Relaxed structures: HfTiSi2

In HfTiSi2, every Ti atom was replaced by Ni or Zr. Each began in the structure of HfTiSi2, and the atoms and the lattice relaxed within its symmetry.

HfTiSi2 (Pmm2), unstable to distortion according to a learned potential, relaxed in PBEsol (VASP):
{"group": "Pmm2", "cell": {"a": 3.68, "b": 14.601, "c": 4.797}, "sites": [["Hf", "1a", 0, 0, 0.0998], ["Hf", "1c", 0.5, 0, 0.598], ["Hf", "2g", 0, 0.2745, 0.9648], ["Si", "2g", 0, 0.1264, 0.6113], ["Si", "2g", 0, 0.3713, 0.4958], ["Si", "2h", 0.5, 0.1384, 0.9894], ["Si", "2h", 0.5, 0.3887, 0.1567], ["Ti", "1b", 0, 0.5, 0.1201], ["Ti", "1d", 0.5, 0.5, 0.6375], ["Ti", "2h", 0.5, 0.237, 0.4603]]}

HfZrSi2 (Pmm2), held on the lattice of HfTiSi2, relaxed in PBEsol (VASP):
{"group": "Pmm2", "cell": {"a": 3.68, "b": 14.601, "c": 4.797}, "sites": [["Hf", "1a", 0, 0, 0.1261], ["Hf", "1c", 0.5, 0, 0.6092], ["Hf", "2g", 0, 0.2691, 0.9583], ["Si", "2g", 0, 0.118, 0.6427], ["Si", "2g", 0, 0.3656, 0.4896], ["Si", "2h", 0.5, 0.1329, 0.9894], ["Si", "2h", 0.5, 0.3803, 0.1388], ["Zr", "1b", 0, 0.5, 0.1028], ["Zr", "1d", 0.5, 0.5, 0.6203], ["Zr", "2h", 0.5, 0.2291, 0.458]]}
